Relaxed structures: Mg2WRh3

In Mg2WRh3, one Mg atom in 8 was replaced by Zn, Sn or Pb. All runs used one cell of 24 atoms, in which the atoms and the lattice relaxed.

Zn substituting for Mg in Mg2WRh3 (P4/mmm), 1 in 8, relaxed in r2SCAN:
{"group": "I4mm", "cell": {"a": 5.83, "c": 20.56}, "sites": [["Mg", "2a", 0, 0, 0.331], ["Mg", "2a", 0, 0, 0.67], ["Mg", "2a", 0, 0, 0.829], ["Mg", "4b", 0, 0.5, 0.1693], ["Mg", "4b", 0, 0.5, 0.3297], ["Rh", "8c", 0.2464, 0.2464, 0.2485], ["Rh", "8c", 0.2473, 0.2473, 0.0848], ["Rh", "8c", 0.2497, 0.2497, 0.4167], ["W", "2a", 0, 0, 0.5021], ["W", "2a", 0, 0, 0.9991], ["W", "4b", 0, 0.5, 0.0006], ["Zn", "2a", 0, 0, 0.1695]]}

Zn substituting for Mg in Mg2WRh3 (P4/mmm), 1 in 8, relaxed in PBEsol:
{"group": "I4mm", "cell": {"a": 5.777, "c": 20.787}, "sites": [["Mg", "2a", 0, 0, 0.3317], ["Mg", "2a", 0, 0, 0.6692], ["Mg", "2a", 0, 0, 0.8297], ["Mg", "4b", 0, 0.5, 0.1686], ["Mg", "4b", 0, 0.5, 0.3304], ["Rh", "8c", 0.246, 0.246, 0.2483], ["Rh", "8c", 0.247, 0.247, 0.084], ["Rh", "8c", 0.2495, 0.2495, 0.4177], ["W", "2a", 0, 0, 0.5023], ["W", "2a", 0, 0, 0.999], ["W", "4b", 0, 0.5, 0.0008], ["Zn", "2a", 0, 0, 0.1688]]}

Zn substituting for Mg in Mg2WRh3 (P4/mmm), 1 in 8, relaxed in r2SCAN+SOC:
{"group": "I4mm", "cell": {"a": 5.83, "c": 20.563}, "sites": [["Mg", "2a", 0, 0, 0.3311], ["Mg", "2a", 0, 0, 0.6699], ["Mg", "2a", 0, 0, 0.8291], ["Mg", "4b", 0, 0.5, 0.1693], ["Mg", "4b", 0, 0.5, 0.3298], ["Rh", "8c", 0.2464, 0.2464, 0.2485], ["Rh", "8c", 0.2472, 0.2472, 0.0848], ["Rh", "8c", 0.2496, 0.2496, 0.4167], ["W", "2a", 0, 0, 0.5022], ["W", "2a", 0, 0, 0.9991], ["W", "4b", 0, 0.5, 0.0006], ["Zn", "2a", 0, 0, 0.1694]]}

Zn substituting for Mg in Mg2WRh3 (P4/mmm), 1 in 8, relaxed in HSE06:
{"group": "I4mm", "cell": {"a": 5.816, "c": 20.457}, "sites": [["Mg", "2a", 0, 0, 0.3307], ["Mg", "2a", 0, 0, 0.6703], ["Mg", "2a", 0, 0, 0.829], ["Mg", "4b", 0, 0.5, 0.1697], ["Mg", "4b", 0, 0.5, 0.3296], ["Rh", "8c", 0.247, 0.247, 0.2489], ["Rh", "8c", 0.2479, 0.2479, 0.0847], ["Rh", "8c", 0.2497, 0.2497, 0.4164], ["W", "2a", 0, 0, 0.502], ["W", "2a", 0, 0, 0.999], ["W", "4b", 0, 0.5, 0.0005], ["Zn", "2a", 0, 0, 0.1695]]}

Sn substituting for Mg in Mg2WRh3 (P4/mmm), 1 in 8, relaxed in r2SCAN:
{"group": "I4mm", "cell": {"a": 5.841, "c": 20.838}, "sites": [["Mg", "2a", 0, 0, 0.3304], ["Mg", "2a", 0, 0, 0.6686], ["Mg", "2a", 0, 0, 0.8327], ["Mg", "4b", 0, 0.5, 0.17], ["Mg", "4b", 0, 0.5, 0.3304], ["Rh", "8c", 0.2472, 0.2472, 0.7506], ["Rh", "8c", 0.2484, 0.2484, 0.0831], ["Rh", "8c", 0.2488, 0.2488, 0.4163], ["Sn", "2a", 0, 0, 0.1717], ["W", "2a", 0, 0, 0.5002], ["W", "2a", 0, 0, 0.9973], ["W", "4b", 0, 0.5, 0.4992]]}

Sn substituting for Mg in Mg2WRh3 (P4/mmm), 1 in 8, relaxed in PBEsol:
{"group": "I4mm", "cell": {"a": 5.799, "c": 20.978}, "sites": [["Mg", "2a", 0, 0, 0.3307], ["Mg", "2a", 0, 0, 0.6678], ["Mg", "2a", 0, 0, 0.8332], ["Mg", "4b", 0, 0.5, 0.1694], ["Mg", "4b", 0, 0.5, 0.331], ["Rh", "8c", 0.247, 0.247, 0.7505], ["Rh", "8c", 0.248, 0.248, 0.0824], ["Rh", "8c", 0.2487, 0.2487, 0.4172], ["Sn", "2a", 0, 0, 0.1712], ["W", "2a", 0, 0, 0.5004], ["W", "2a", 0, 0, 0.9974], ["W", "4b", 0, 0.5, 0.4993]]}

Sn substituting for Mg in Mg2WRh3 (P4/mmm), 1 in 8, relaxed in r2SCAN+SOC:
{"group": "I4mm", "cell": {"a": 5.844, "c": 20.826}, "sites": [["Mg", "2a", 0, 0, 0.3303], ["Mg", "2a", 0, 0, 0.6686], ["Mg", "2a", 0, 0, 0.8326], ["Mg", "4b", 0, 0.5, 0.17], ["Mg", "4b", 0, 0.5, 0.3304], ["Rh", "8c", 0.2472, 0.2472, 0.7506], ["Rh", "8c", 0.2484, 0.2484, 0.0832], ["Rh", "8c", 0.2488, 0.2488, 0.4163], ["Sn", "2a", 0, 0, 0.1718], ["W", "2a", 0, 0, 0.5002], ["W", "2a", 0, 0, 0.9972], ["W", "4b", 0, 0.5, 0.4992]]}

Sn substituting for Mg in Mg2WRh3 (P4/mmm), 1 in 8, relaxed in HSE06:
{"group": "I4mm", "cell": {"a": 5.818, "c": 20.769}, "sites": [["Mg", "2a", 0, 0, 0.3305], ["Mg", "2a", 0, 0, 0.669], ["Mg", "2a", 0, 0, 0.8321], ["Mg", "4b", 0, 0.5, 0.1701], ["Mg", "4b", 0, 0.5, 0.3303], ["Rh", "8c", 0.2481, 0.2481, 0.7505], ["Rh", "8c", 0.2485, 0.2485, 0.0836], ["Rh", "8c", 0.249, 0.249, 0.416], ["Sn", "2a", 0, 0, 0.1713], ["W", "2a", 0, 0, 0.5002], ["W", "2a", 0, 0, 0.9972], ["W", "4b", 0, 0.5, 0.4992]]}

Pb substituting for Mg in Mg2WRh3 (P4/mmm), 1 in 8, relaxed in r2SCAN:
{"group": "I4mm", "cell": {"a": 5.842, "c": 21.062}, "sites": [["Mg", "2a", 0, 0, 0.3308], ["Mg", "2a", 0, 0, 0.6683], ["Mg", "2a", 0, 0, 0.8341], ["Mg", "4b", 0, 0.5, 0.1702], ["Mg", "4b", 0, 0.5, 0.3313], ["Pb", "2a", 0, 0, 0.1715], ["Rh", "8c", 0.2449, 0.2449, 0.7525], ["Rh", "8c", 0.2485, 0.2485, 0.4164], ["Rh", "8c", 0.2498, 0.2498, 0.081], ["W", "2a", 0, 0, 0.4999], ["W", "2a", 0, 0, 0.9962], ["W", "4b", 0, 0.5, 0.4982]]}

Pb substituting for Mg in Mg2WRh3 (P4/mmm), 1 in 8, relaxed in PBEsol:
{"group": "I4mm", "cell": {"a": 5.798, "c": 21.203}, "sites": [["Mg", "2a", 0, 0, 0.331], ["Mg", "2a", 0, 0, 0.6673], ["Mg", "2a", 0, 0, 0.8348], ["Mg", "4b", 0, 0.5, 0.1695], ["Mg", "4b", 0, 0.5, 0.3318], ["Pb", "2a", 0, 0, 0.1712], ["Rh", "8c", 0.2443, 0.2443, 0.7523], ["Rh", "8c", 0.2483, 0.2483, 0.4173], ["Rh", "8c", 0.2493, 0.2493, 0.0804], ["W", "2a", 0, 0, 0.5001], ["W", "2a", 0, 0, 0.9964], ["W", "4b", 0, 0.5, 0.4984]]}

Pb substituting for Mg in Mg2WRh3 (P4/mmm), 1 in 8, relaxed in r2SCAN+SOC:
{"group": "I4mm", "cell": {"a": 5.841, "c": 21.067}, "sites": [["Mg", "2a", 0, 0, 0.3308], ["Mg", "2a", 0, 0, 0.6683], ["Mg", "2a", 0, 0, 0.834], ["Mg", "4b", 0, 0.5, 0.1702], ["Mg", "4b", 0, 0.5, 0.3312], ["Pb", "2a", 0, 0, 0.1716], ["Rh", "8c", 0.245, 0.245, 0.7524], ["Rh", "8c", 0.2484, 0.2484, 0.4165], ["Rh", "8c", 0.2497, 0.2497, 0.081], ["W", "2a", 0, 0, 0.5], ["W", "2a", 0, 0, 0.9961], ["W", "4b", 0, 0.5, 0.4983]]}

Pb substituting for Mg in Mg2WRh3 (P4/mmm), 1 in 8, relaxed in HSE06:
{"group": "I4mm", "cell": {"a": 5.822, "c": 20.954}, "sites": [["Mg", "2a", 0, 0, 0.3309], ["Mg", "2a", 0, 0, 0.6689], ["Mg", "2a", 0, 0, 0.8333], ["Mg", "4b", 0, 0.5, 0.1704], ["Mg", "4b", 0, 0.5, 0.331], ["Pb", "2a", 0, 0, 0.1711], ["Rh", "8c", 0.2461, 0.2461, 0.7524], ["Rh", "8c", 0.2488, 0.2488, 0.4162], ["Rh", "8c", 0.25, 0.25, 0.0816], ["W", "2a", 0, 0, 0.4999], ["W", "2a", 0, 0, 0.9962], ["W", "4b", 0, 0.5, 0.4983]]}
